Relaxed structures: MnP

A uniaxial stress strained MnP along [010]. Positive strain is tensile. The atoms and the rest of the lattice relaxed, so that the only stress is the imposed one.

MnP (Pnma), -1.5% uniaxial strain along [010], spin-polarized, relaxed in PBE (VASP):
{"group": "Pnma", "cell": {"a": 5.199, "b": 3.107, "c": 5.864}, "sites": [["Mn", "4c", 0.004, 0.25, 0.804], ["P", "4c", 0.1864, 0.25, 0.4321]]}

MnP (Pnma), +1.5% uniaxial strain along [010], spin-polarized, relaxed in PBE (VASP):
{"group": "Pnma", "cell": {"a": 5.174, "b": 3.202, "c": 5.818}, "sites": [["Mn", "4c", 0.0042, 0.25, 0.8042], ["P", "4c", 0.1869, 0.25, 0.4285]]}

MnP (Pnma), +3% uniaxial strain along [010], spin-polarized, relaxed in PBE (VASP):
{"group": "Pnma", "cell": {"a": 5.162, "b": 3.249, "c": 5.794}, "sites": [["Mn", "4c", 0.0043, 0.25, 0.8042], ["P", "4c", 0.1873, 0.25, 0.4266]]}

MnP (Pnma), +3% uniaxial strain along [010], other dimensions held, spin-polarized, relaxed in PBE (VASP):
{"group": "Pnma", "cell": {"a": 5.186, "b": 3.249, "c": 5.841}, "sites": [["Mn", "4c", 0.0036, 0.25, 0.8037], ["P", "4c", 0.1883, 0.25, 0.4271]]}
